Relaxed structures: Cd2ZnTe3

In Cd2ZnTe3, one Te atom in 12 (site 6 of 6) was replaced by As or Se. All runs used one cell of 24 atoms, in which the atoms and the lattice relaxed.

Cd2ZnTe3 (P1), relaxed in r2SCAN:
24
Lattice="0.0004 -9.0439 0.0001 2.6247 -4.522 -7.4205 9.1572 -2.2615 7.4106" pbc="T T T"
Te 2.989 -11.305 -5.788
Te 2.989 -6.783 -5.788
Te 6.126 -13.566 -3.387
Te 6.126 -9.044 -3.387
Te 1.674 -9.044 -2.303
Te 1.674 -4.522 -2.303
Cd 4.327 -9.044 -1.229
Cd 4.327 -4.522 -1.229
Te 9.077 -11.305 -0.84
Te 9.076 -6.783 -0.84
Te 4.933 -11.305 0.365
Te 4.933 -6.783 0.365
Zn 7.456 -11.305 1.268
Zn 7.456 -6.783 1.268
Cd 3.053 -6.783 2.456
Cd 3.053 -2.261 2.456
Te 7.932 -9.044 2.689
Te 7.931 -4.522 2.689
Zn 10.431 -9.044 3.664
Zn 10.431 -4.522 3.664
Cd 6.166 -9.044 4.92
Cd 6.166 -4.522 4.92
Cd 9.141 -6.784 7.398
Cd 9.141 -2.262 7.398

Cd2ZnTe3 (P1), relaxed in PBEsol:
24
Lattice="0.0007 -8.9595 0.0003 2.5979 -4.4797 -7.3483 9.0672 -2.2408 7.3399" pbc="T T T"
Te 2.959 -11.199 -5.734
Te 2.959 -6.72 -5.734
Te 6.065 -13.439 -3.355
Te 6.064 -8.96 -3.355
Te 1.661 -8.959 -2.278
Te 1.66 -4.48 -2.278
Cd 4.284 -8.96 -1.217
Cd 4.284 -4.48 -1.217
Te 8.987 -11.2 -0.833
Te 8.987 -6.72 -0.833
Te 4.882 -11.2 0.359
Te 4.882 -6.72 0.359
Zn 7.38 -11.2 1.26
Zn 7.38 -6.72 1.26
Cd 3.022 -6.72 2.431
Cd 3.022 -2.24 2.431
Te 7.852 -8.96 2.665
Te 7.852 -4.48 2.665
Zn 10.33 -8.96 3.635
Zn 10.33 -4.48 3.635
Cd 6.106 -8.96 4.873
Cd 6.105 -4.48 4.872
Cd 9.052 -6.721 7.326
Cd 9.052 -2.241 7.326

As substituting for Te (site 6 of 6) in Cd2ZnTe3 (P1), 1 in 12, relaxed in r2SCAN:
24
Lattice="-0.0075 -8.9491 -0.002 2.6187 -4.4741 -7.3926 9.0786 -2.228 7.3564" pbc="T T T"
Cd 2.64 -13.241 -7.308
Cd 2.66 -9.13 -7.304
Te 2.96 -6.712 -5.807
As 2.936 -11.188 -5.735
Cd 5.423 -11.172 -5.038
Cd 5.627 -6.715 -4.943
Zn 1.397 -11.187 -3.867
Te 6.064 -13.384 -3.407
Te 6.096 -8.983 -3.39
Te 1.637 -8.961 -2.286
Te 1.64 -4.465 -2.287
Cd 4.277 -8.925 -1.249
Cd 4.278 -4.489 -1.247
Te 9.045 -11.183 -0.839
Te 9.029 -6.7 -0.849
Te 4.878 -11.183 0.349
Te 4.858 -6.707 0.389
Zn 7.389 -11.185 1.237
Zn 7.387 -6.698 1.241
Te 7.877 -8.942 2.655
Te 7.902 -4.468 2.652
Zn 10.39 -8.942 3.637
Cd 6.11 -8.933 4.867
Cd 6.158 -4.474 4.871

As substituting for Te (site 6 of 6) in Cd2ZnTe3 (P1), 1 in 12, relaxed in PBEsol:
24
Lattice="-0.0077 -8.8613 0.0088 2.5923 -4.4212 -7.3096 9.0023 -2.2148 7.2872" pbc="T T T"
Cd 2.611 -13.111 -7.22
Cd 2.63 -9.03 -7.222
As 2.912 -11.068 -5.664
Te 2.932 -6.637 -5.742
Cd 5.374 -11.062 -4.971
Cd 5.57 -6.644 -4.883
Zn 1.379 -11.075 -3.805
Zn 1.3 -6.643 -3.67
Te 6.014 -13.246 -3.352
Te 6.04 -8.89 -3.344
Te 1.627 -4.414 -2.253
Te 1.624 -8.869 -2.248
Cd 4.237 -8.838 -1.223
Cd 4.24 -4.446 -1.228
Te 8.968 -11.066 -0.814
Te 8.954 -6.634 -0.828
Te 4.833 -11.072 0.361
Te 4.814 -6.64 0.396
Zn 7.322 -11.076 1.243
Zn 7.32 -6.636 1.243
Te 7.812 -8.856 2.646
Te 7.838 -4.424 2.637
Cd 6.057 -8.854 4.833
Cd 6.099 -4.437 4.824

Se substituting for Te (site 6 of 6) in Cd2ZnTe3 (P1), 1 in 12, relaxed in r2SCAN:
24
Lattice="-0.0003 -8.9975 0.0003 2.6037 -4.4984 -7.3779 9.1052 -2.2494 7.3753" pbc="T T T"
Cd 2.591 -13.412 -7.328
Cd 2.619 -9.083 -7.32
Te 2.975 -6.746 -5.765
Se 2.93 -11.249 -5.75
Cd 5.475 -11.237 -4.971
Te 6.055 -13.468 -3.391
Te 6.103 -9.027 -3.372
Te 1.66 -9.001 -2.285
Te 1.662 -4.495 -2.287
Cd 4.306 -8.986 -1.225
Cd 4.3 -4.509 -1.216
Te 9.056 -11.263 -0.816
Te 9.019 -6.731 -0.83
Te 4.909 -11.246 0.363
Te 4.857 -6.749 0.396
Zn 7.414 -11.246 1.262
Zn 7.389 -6.748 1.267
Cd 3.046 -2.26 2.458
Te 7.893 -8.996 2.673
Te 7.921 -4.499 2.664
Zn 10.445 -13.496 3.572
Zn 10.389 -8.997 3.658
Cd 6.11 -8.984 4.871
Cd 6.177 -4.51 4.902

Se substituting for Te (site 6 of 6) in Cd2ZnTe3 (P1), 1 in 12, relaxed in PBEsol:
24
Lattice="0.0001 -8.9157 0.0005 2.579 -4.4575 -7.3069 9.0176 -2.2294 7.3042" pbc="T T T"
Cd 2.567 -13.293 -7.26
Cd 2.595 -8.998 -7.252
Se 2.904 -11.147 -5.7
Te 2.946 -6.685 -5.711
Cd 5.422 -11.135 -4.925
Zn 1.331 -11.144 -3.762
Te 5.998 -13.346 -3.359
Te 6.047 -8.946 -3.34
Te 1.647 -8.92 -2.259
Te 1.649 -4.453 -2.262
Cd 4.265 -8.904 -1.214
Cd 4.259 -4.469 -1.204
Te 8.969 -11.161 -0.81
Te 8.932 -6.669 -0.824
Te 4.858 -11.144 0.356
Te 4.807 -6.688 0.391
Zn 7.34 -11.144 1.253
Zn 7.315 -6.687 1.258
Cd 3.016 -2.241 2.434
Te 7.818 -8.914 2.649
Te 7.845 -4.458 2.64
Zn 10.291 -8.916 3.629
Cd 6.053 -8.903 4.824
Cd 6.119 -4.469 4.855
